Relaxed structures: In2S3

Films of In2S3 were cut with (100) or (110) faces. Each has the bulk's composition, and bare surfaces. The in-plane lattice was held at the bulk's, and all atoms relaxed.

In2S3 (Imm2), relaxed in HSE06:
{"group": "Imm2", "cell": {"a": 3.976, "b": 12.121, "c": 5.666}, "sites": [["In", "4d", 0, 0.1574, 0.0014], ["S", "2a", 0, 0, 0.7473], ["S", "4d", 0, 0.3343, 0.7711]]}

In2S3 (Imm2), relaxed in PBEsol:
{"group": "Imm2", "cell": {"a": 3.928, "b": 11.898, "c": 5.497}, "sites": [["In", "4d", 0, 0.1572, 0.0011], ["S", "2a", 0, 0, 0.2732], ["S", "4d", 0, 0.3425, 0.2161]]}

The (100) surface of In2S3 (Imm2), 11.8 Å film, relaxed in HSE06:
30
Lattice="5.6657 0 0 0 12.1264 0 0 0 22.8231" pbc="T T F"
S 2.456 6.063 5.34
S 1.316 2.245 6.279
S 1.316 9.882 6.279
In 2.592 4.177 6.782
In 2.592 7.949 6.782
In 0.025 1.893 8.29
In 0.025 10.233 8.29
S 4.35 4.058 8.504
S 4.35 8.068 8.504
S 4.254 0 8.595
S 1.449 6.063 9.905
S 1.483 2.009 10.388
S 1.483 10.118 10.388
In 2.802 4.138 10.485
In 2.802 7.988 10.485
In 5.635 1.925 12.337
In 5.635 10.201 12.337
S 4.316 4.054 12.434
S 4.316 8.072 12.434
S 4.282 0 12.916
S 1.421 6.063 14.227
S 1.518 2.005 14.318
S 1.518 10.122 14.318
In 2.858 4.17 14.532
In 2.858 7.956 14.532
In 5.425 1.886 16.04
In 5.425 10.24 16.04
S 4.149 3.818 16.543
S 4.149 8.308 16.543
S 5.289 0 17.481

The (100) surface of In2S3 (Imm2), 11.8 Å film, relaxed in PBEsol:
30
Lattice="5.4972 0 0 0 11.9009 0 0 0 22.8231" pbc="T T F"
S 2.172 5.95 5.406
S 1.354 2.061 6.354
S 1.354 9.839 6.354
In 2.463 4.098 6.866
In 2.463 7.803 6.866
In 0.006 1.836 8.344
In 0.006 10.065 8.344
S 4.303 4.066 8.517
S 4.303 7.835 8.517
S 4.023 0 8.775
S 1.333 5.95 9.836
S 1.529 1.883 10.405
S 1.529 10.018 10.405
In 2.732 4.072 10.492
In 2.732 7.829 10.492
In 5.481 1.879 12.33
In 5.481 10.022 12.33
S 4.278 4.068 12.416
S 4.278 7.833 12.416
S 4.082 0 12.986
S 1.275 5.95 14.047
S 1.554 1.885 14.304
S 1.554 10.016 14.304
In 2.755 4.114 14.478
In 2.755 7.786 14.478
In 5.213 1.853 15.956
In 5.213 10.048 15.956
S 4.102 3.888 16.468
S 4.102 8.013 16.468
S 4.925 0 17.417

The (100) surface of In2S3 (Imm2), 11.8 Å film, relaxed in r2SCAN:
30
Lattice="5.5918 0 0 0 12.0638 0 0 0 22.8231" pbc="T T F"
S 2.289 6.032 5.37
S 1.34 2.155 6.296
S 1.34 9.908 6.296
In 2.531 4.147 6.804
In 2.531 7.917 6.804
In 0.02 1.868 8.303
In 0.02 10.196 8.303
S 4.333 4.072 8.496
S 4.333 7.992 8.496
S 4.146 0 8.657
S 1.393 6.032 9.902
S 1.513 1.961 10.39
S 1.513 10.102 10.39
In 2.78 4.126 10.488
In 2.78 7.938 10.488
In 5.576 1.906 12.333
In 5.576 10.158 12.333
S 4.309 4.07 12.431
S 4.309 7.993 12.431
S 4.189 0 12.92
S 1.35 6.032 14.165
S 1.537 1.96 14.326
S 1.537 10.104 14.326
In 2.816 4.164 14.518
In 2.816 7.899 14.518
In 5.327 1.885 16.018
In 5.327 10.179 16.018
S 4.136 3.876 16.525
S 4.136 8.187 16.525
S 5.085 0 17.451

The (110) surface of In2S3 (Imm2), 11.2 Å film, relaxed in HSE06:
15
Lattice="5.6657 0 0 -2.8328 6.381 0 0 0 23.0152" pbc="T T F"
S -1.283 4.782 6.438
S 4.285 0.912 7.418
In -0.3 2.987 7.63
In 2.931 5.569 8.196
S 1.575 3.6 9.131
S -1.284 6.28 10.168
In 0.082 4.352 11.013
S 4.284 2.509 11.508
In 0.082 0.667 12.003
S 1.549 5.12 12.848
S 1.575 1.419 13.885
In 0.099 5.831 14.82
In -0.3 2.032 15.386
S -1.381 4.107 15.598
S 4.383 0.236 16.578

The (110) surface of In2S3 (Imm2), 11.2 Å film, relaxed in PBEsol:
15
Lattice="5.4972 0.0002 0 -2.7484 6.2662 0 0 0 23.0152" pbc="T T F"
S -1.164 4.754 6.487
S 4.03 0.861 7.459
In -0.312 2.898 7.698
In 2.822 5.454 8.24
S 1.603 3.428 9.192
S -1.178 6.25 10.147
In 0.078 4.27 11.016
S 4.058 2.465 11.508
In 0.078 0.658 12
S 1.571 4.944 12.869
S 1.603 1.5 13.824
In 0.074 5.741 14.776
In -0.312 2.03 15.318
S -1.467 4.068 15.557
S 4.333 0.175 16.529

The (110) surface of In2S3 (Imm2), 11.2 Å film, relaxed in r2SCAN:
15
Lattice="5.5918 0 0 -2.7959 6.3498 0 0 0 23.0152" pbc="T T F"
S -1.248 4.781 6.429
S 4.169 0.907 7.438
In -0.304 2.97 7.641
In 2.887 5.549 8.2
S 1.59 3.547 9.143
S -1.229 6.284 10.155
In 0.086 4.326 11.017
S 4.186 2.497 11.508
In 0.086 0.668 11.999
S 1.567 5.06 12.861
S 1.59 1.447 13.873
In 0.091 5.795 14.816
In -0.304 2.025 15.375
S -1.423 4.087 15.578
S 4.344 0.214 16.587
